LiBS2 (P3m1)

The starting structure is that of BeO (P6_3mc), with Be replaced by equal parts of Li and B and O replaced by S in one ordered arrangement.

Method
VASP relaxed the cell in LDA, with PBE PAW potentials (Li_sv, B, S), a 520 eV cutoff, Gaussian smearing of 0.02 eV. That geometry also served for G0W0@PBE (ABINIT) and r2SCAN (Quantum ESPRESSO). A copy was also relaxed with the machine-learned potential SevenNet-l3i5.

Computing times, on virtual CPUs of a shared server
Method | k-points | One run
LDA (VASP) | 11×11×5 | not given
r2SCAN (Quantum ESPRESSO) | 11×11×5 | 2.3 min on 1 CPU
HSE06@PBE (GPAW) | 6×6×3 | not given
G0W0@PBE (ABINIT) | 5×5×2 | not given
SevenNet-l3i5 | n/a | under 1 s on 1 CPU
One run is the wall time to compute the 4-atom cell from scratch, at fixed geometry with those k-points, plus any analysis of its bands, orbitals and charges, which differs between methods.

The G0W0@PBE k-mesh misses a band edge, which was reached by a step of 0.09 eV along the LDA bands. The formation energy's elemental references include the S8 molecule. In LDA, the conduction edge lies off the points of symmetry and was only roughly located, which at times puts the electron mass 10% or more off. A review of the runs doubts the harmonic-mean electron mass and band gap, as the k-points may have missed a band edge, or a crossing of bands.

Structure
The crystal is trigonal (P3m1). Its primitive cell in fractional coordinates:
a, b, c = 3.287, 3.287, 6.127 Å; α, β, γ = 90°, 90°, 120°
Li 0.6667 0.3333 0.5033
B 0.3333 0.6667 0.0336
S 0.3333 0.6667 0.3199
S 0.6667 0.3333 0.8982

Li has 4 S at 2.21 to 2.42 Å; B has 4 S at 1.75 to 2.07 Å.

Stability
At 0 K, LDA finds no imaginary vibration at the zone centre, though SevenNet-l3i5 finds it unstable against strain.

Properties
Property | Method and value
Band gap (eV) | LDA gives 0.71, G0W0@PBE gives 1.94, r2SCAN gives 1.01
Formation energy (eV/atom) | LDA gives −0.664, SevenNet-l3i5 gives −0.525
Volume per atom (Å³) | LDA gives 14.34, SevenNet-l3i5 gives 15.04
Bulk modulus (GPa) | LDA gives 68
Harmonic-mean electron mass (m_e) | LDA gives 0.402, r2SCAN gives 0.396
Harmonic-mean hole mass (m_e) | LDA gives 0.87, r2SCAN gives 0.90
Shear modulus (GPa) | LDA gives 22
Debye temperature from elasticity (K) | LDA gives 422

In LDA the gap is indirect; the valence edge is mainly S p.